Ag3CuRu2 (Amm2)

This crystal was derived from Ag3CuIn2 (Amm2; itself made from Ag by substitution) by replacing In by Ru.

We optimised the atoms and lattice with plane-wave PBEsol in VASP, keeping the symmetry. We then ran r2SCAN (VASP) on the result. For comparison we relaxed it with the machine-learned potential SevenNet-l3i5.

Computing times, on virtual CPUs of a shared Intel Xeon server
Method | k-points | One run
PBEsol (VASP) | 12×8×12 | 5.9 min on 4 CPUs
r2SCAN (VASP) | 12×8×12 | 9.2 min on 12 CPUs
OFR2 (VASP) | 12×8×12 | 4 min on 12 CPUs
SevenNet-l3i5 | n/a | under 1 s on 1 CPU
One run is the wall time to compute the 6-atom cell from scratch, at fixed geometry with those k-points, plus any analysis of its bands, orbitals and charges, which differs between methods.

The density of states is a broadened average over interpolated bands, and can be 20% or more from the value at the Fermi level itself. Bulk Ag3CuRu2 was computed with parallel spins. At its relaxed geometry under PBEsol, the lower of two antiparallel starts ends within 15 meV per magnetic atom, so the true order is left open.

{"space_group": "Amm2 (No. 38)", "abc_angstrom": [4.631, 2.603, 14.71], "angles": [90, 90, 90], "sites": [["Cu", "2a", 0, 0, 0.2207], ["Ag", "2a", 0, 0, 0.8838], ["Ag", "2b", 0.5, 0, 0.4451], ["Ag", "2b", 0.5, 0, 0.1131], ["Ru", "2b", 0.5, 0, 0.775], ["Ru", "2a", 0, 0, 0.5623]]}

Property | PBEsol | SevenNet-l3i5 | r2SCAN
Formation energy (eV/atom) | 0.573 | 0.525 | n/a
Spin moment per atom (μB) | 0.11 | n/a | 0.61
Volume per atom (Å³) | 14.78 | 15.59 | n/a
Bulk modulus (GPa) | n/a | 142 | n/a
Density of states at E_F (states/eV per atom) | 1.17 | n/a | 0.72

It has no band gap in PBEsol, and the states at the Fermi level are mainly Ru d.

At 0 K, SevenNet-l3i5 finds it unstable, with imaginary vibration in a supercell of 48 atoms (down to 96i cm⁻¹). In PBEsol it is unstable against its elements.